Nb2Ga3Pd3 (C222)

This crystal was derived from NbPd3 (I4/mmm) by replacing 50% of the Pd by Ga in an ordered pattern.

How was it computed?
We optimised the atoms and lattice with plane-wave r2SCAN in our DFT code, keeping the symmetry. For comparison we relaxed it with the hybrid HSEsol (our DFT code) and the machine-learned potential MACE-MPA-0.

Computing times, on virtual CPUs of a shared AMD EPYC server
Method | k-points | One run
r2SCAN (our DFT code) | 9×9×8 | 3.2 min on 1 CPU
r2SCAN (VASP) | 9×9×8 | not given
OFR2 (VASP) | 9×9×8 | not given
r2SCAN+SOC (our DFT code) | 9×9×8 | 3.5 min on 4 CPUs
HSEsol (our DFT code) | 7×7×7 | 2.6 min on 8 CPUs
MACE-MPA-0 | n/a | under 1 s on 1 CPU
One run is the wall time to compute the 8-atom cell from scratch, at fixed geometry with those k-points, plus any analysis of its bands, orbitals and charges, which differs between methods.

A machine-learned potential finds that this structure, once disturbed, distorts and gains at least 12 meV per atom. HSEsol tends to make a metal's bands too wide and its moments too large, so a GGA is often nearer to measurement. HSEsol is HSE06's screened hybrid on PBEsol in place of PBE. The density of states is a broadened average over interpolated bands, and can be 20% or more from the value at the Fermi level itself.

Where are the atoms?
data_Nb2Ga3Pd3
_symmetry_space_group_name_H-M 'C222'
_symmetry_Int_Tables_number 21
_cell_length_a 5.698
_cell_length_b 7.772
_cell_length_c 5.639
_cell_angle_alpha 90
_cell_angle_beta 90
_cell_angle_gamma 90
loop_
_atom_site_label
_atom_site_fract_x
_atom_site_fract_y
_atom_site_fract_z
Nb1 0 0 0
Nb2 0 0.5 0.5
Ga1 0 0.5 0
Pd1 0 0 0.5
Pd2 0.25 0.25 0.2462
Ga2 0.25 0.25 0.7385

What does the calculation predict?
Method | Formation energy (eV/atom) | Volume per atom (Å³) | Density of states within 0.4 eV of E_F (states/eV per atom)
r2SCAN | −0.302 | 15.61 | 0.71
HSEsol | n/a | 15.17 | 0.55
MACE-MPA-0 | −0.344 | 16.05 | n/a

It has no band gap in r2SCAN, and the states at the Fermi level are mainly Nb d and Pd d. It has none in HSEsol either. The hybrid HSE06 in our DFT code has no result, as it relaxes the crystal to another structure.

What is known of its stability?
At 0 K, r2SCAN finds it unstable, with imaginary vibration at the zone centre (down to 54i cm⁻¹).